Relaxed structures: PdHg

In PdHg, one Hg atom in 16 was replaced by Al, Ga or Cd. All runs used one cell of 32 atoms, in which the atoms and the lattice relaxed.

Al substituting for Hg in PdHg (P4/mmm), 1 in 16, relaxed in PBEsol (VASP):
{"group": "I4/mmm", "cell": {"a": 8.531, "c": 14.882}, "sites": [["Al", "2a", 0, 0, 0], ["Hg", "2b", 0, 0, 0.5], ["Hg", "4c", 0, 0.5, 0], ["Hg", "4d", 0, 0.5, 0.25], ["Hg", "4e", 0, 0, 0.2515], ["Hg", "8f", 0.25, 0.25, 0.25], ["Hg", "8h", 0.2482, 0.2482, 0.5], ["Pd", "16n", 0, 0.2389, 0.1195], ["Pd", "16n", 0, 0.252, 0.3747]]}

Ga substituting for Hg in PdHg (P4/mmm), 1 in 16, relaxed in PBEsol (VASP):
{"group": "I4/mmm", "cell": {"a": 8.531, "c": 14.893}, "sites": [["Ga", "2a", 0, 0, 0], ["Hg", "2b", 0, 0, 0.5], ["Hg", "4c", 0, 0.5, 0], ["Hg", "4d", 0, 0.5, 0.25], ["Hg", "4e", 0, 0, 0.2515], ["Hg", "8f", 0.25, 0.25, 0.25], ["Hg", "8h", 0.2476, 0.2476, 0.5], ["Pd", "16n", 0, 0.2399, 0.1199], ["Pd", "16n", 0, 0.2519, 0.3746]]}

Cd substituting for Hg in PdHg (P4/mmm), 1 in 16, relaxed in PBEsol (VASP):
{"group": "I4/mmm", "cell": {"a": 8.572, "c": 14.846}, "sites": [["Cd", "2a", 0, 0, 0], ["Hg", "2b", 0, 0, 0.5], ["Hg", "4c", 0, 0.5, 0], ["Hg", "4d", 0, 0.5, 0.25], ["Hg", "4e", 0, 0, 0.2497], ["Hg", "8f", 0.25, 0.25, 0.25], ["Hg", "8h", 0.2488, 0.2488, 0], ["Pd", "16n", 0, 0.2493, 0.1247], ["Pd", "16n", 0, 0.2499, 0.3752]]}
